CsAgCoF4 (P21/c)

The starting structure is that of CsLiBeF4 (P21/c), with Be replaced by Co, and Li replaced by Ag.

VASP relaxed the atoms and the lattice in PBE+U, with PBE PAW potentials (F, Co, Ag, Cs_sv), a 520 eV cutoff, Gaussian smearing of 0.05 eV, U = 3.32 eV on Co d and 4×3×2 k-points along the computed cell's own vectors. r2SCAN was run once at that geometry, with no U, from the same starting spins. The spins are collinear and spin–orbit coupling is left out, so no moment has an orbital part. An atom's moment is the part within a sphere round it, so the atoms' moments needn't add up to the cell's. In a test, such moments on V to Ni lay typically 0.2 to 0.4 μB from measured ordered moments. In a test, a search of spin orders like the one below ended with antiparallel spins for three in four known antiferromagnets, and with parallel ones for seven in eight ferromagnets.

Computing times, on virtual CPUs of a shared server
Method | k-points | Work | Runs | Total CPU time
PBE+U (VASP) | 4×3×2 | 1 cell of 28 atoms, relaxed | 5 | 9 h
r2SCAN (VASP) | 4×3×2 | 1 cell of 28 atoms, fixed geometry | 1 | 4.6 h
A total includes any relaxation, mostly from another method's geometry, and further runs for band edges, spin states, other properties or references, whose cells and meshes can differ.

The PBE+U formation energy is against the pure elements, each relaxed by the same method but with no U on Co. It includes the fitted corrections of Wang et al. (2021) that the Materials Project uses: −0.462 eV for each F and −1.638 eV for each Co. In a test on known compounds, such values lay typically 0.05 eV per atom from measured enthalpies, and over 0.18 in one case of ten. It doesn't show whether the crystal is stable against other compounds.

The crystal is monoclinic (P21/c). Its 28-atom cell in extended XYZ format, in Å:
28
Lattice="6.1976 0 -0.0471 0 9.4254 0 -6.1871 0 10.7297" pbc="T T T"
F 0.426 2.477 2.403
F 2.678 7.19 2.915
F -0.415 6.948 8.28
F -2.668 2.235 7.768
F 1.589 0.159 0.765
F 1.515 4.872 4.552
F -1.579 9.267 9.917
F -1.504 4.554 6.13
F -5.505 2.742 9.958
F 2.422 7.455 6.09
F 5.515 6.683 0.725
F -2.411 1.97 4.593
F 3.326 2.761 1.001
F -0.222 7.473 4.317
F -3.315 6.665 9.682
F 0.232 1.952 6.366
Co 1.518 2.081 0.851
Co 1.586 6.793 4.467
Co -1.508 7.345 9.832
Co -1.576 2.632 6.216
Ag -1.581 2.243 9.84
Ag -1.502 6.956 6.207
Ag 1.591 7.182 0.842
Ag 1.513 2.47 4.475
Cs 1.568 4.692 7.746
Cs -4.651 9.405 8.302
Cs -1.557 4.734 2.937
Cs 4.661 0.021 2.381

Spin moments in μB, in the same order of atoms:
PBE+U: 0.04 0.04 0.04 0.04 0.04 0.04 0.04 0.04 0.04 0.04 0.04 0.04 0.04 0.04 0.04 0.04 2.74 2.74 2.74 2.74 0.01 0.01 0.01 0.01 0.00 0.00 0.00 0.00
r2SCAN: 0.05 0.05 0.05 0.05 0.06 0.06 0.06 0.06 0.05 0.05 0.05 0.05 0.05 0.05 0.05 0.05 2.70 2.70 2.70 2.70 0.01 0.01 0.01 0.01 0.00 0.00 0.00 0.00

Net spin moment of the 28-atom cell: PBE+U gives 12.00 μB, r2SCAN gives 12.00 μB
Formation energy: PBE+U gives −2.176 eV/atom
Volume: PBE+U gives 22.29 Å³ per atom

In PBE+U the state given has parallel spins, and a gap at the computed k-points. Its spins started with sizes of 4 μB on Co. The crystal was first relaxed from a start with parallel spins, and two other patterns of signs were then tried at that geometry. The first state is the one given. The nearest other had antiparallel spins that cancel, and lay within 1 meV per atom of Co of it, above or below. So small a difference leaves the true order open. The relaxation kept the symmetry of the atoms and their starting spins. Any distortions of under 0.02 Å were then averaged out.